Crystal record: SrCo2CO (Fmmm)

SrCo2CO was modelled from BaCo2CO (Fmmm; itself made from BaFe2N2 by substitution) by replacing Ba by Sr.

How was it computed?
The geometry is from PBE (VASP, 520 eV cutoff) under symmetry constraints. Values from the machine-learned potential PET-OMat-S follow a separate relaxation.

Computing times, on virtual CPUs of a shared server
Method | k-points | One run
PBE (VASP) | 6×6×6 | 3.6 min on 8 CPUs
PET-OMat-S | n/a | under 1 s on 1 CPU
One run is the wall time to compute the 10-atom cell from scratch, at fixed geometry with those k-points, plus any analysis of its bands, orbitals and charges, which differs between methods.

A machine-learned potential finds that this structure, once disturbed, distorts and gains at least 62 meV per atom. The density of states is a broadened average over interpolated bands, and can be 20% or more from the value at the Fermi level itself. The formation energy's elemental references include diamond-cubic C. The spins were started parallel, and another order may lie lower.

Where are the atoms?
The crystal is orthorhombic (Fmmm). Its primitive cell in POSCAR format:
SrCo2CO
1.0
0 4.3159 4.1697
4.399 0 4.1697
4.399 4.3159 0
C O Co Sr
2 2 4 2
Direct
0.8391 0.1609 0.8391
0.1609 0.8391 0.1609
0.6657 0.3343 0.3343
0.3343 0.6657 0.6657
0.1311 0.8689 0.8689
0.8689 0.1311 0.1311
0.3622 0.6378 0.3622
0.6378 0.3622 0.6378
0.75 0.75 0.75
0.25 0.25 0.25

What does the calculation predict?
Method | Formation energy (eV/atom) | Spin moment per atom (μB) | Volume per atom (Å³) | Density of states at E_F (states/eV per atom)
PBE | −0.460 | 0.03 | 15.83 | 0.45
PET-OMat-S | n/a | n/a | 15.78 | n/a

It has no band gap in PBE, and the states at the Fermi level are mainly Co d.

What is known of its stability?
At 0 K, PET-OMat-S finds it unstable, with imaginary vibration at the zone centre (down to 106i cm⁻¹).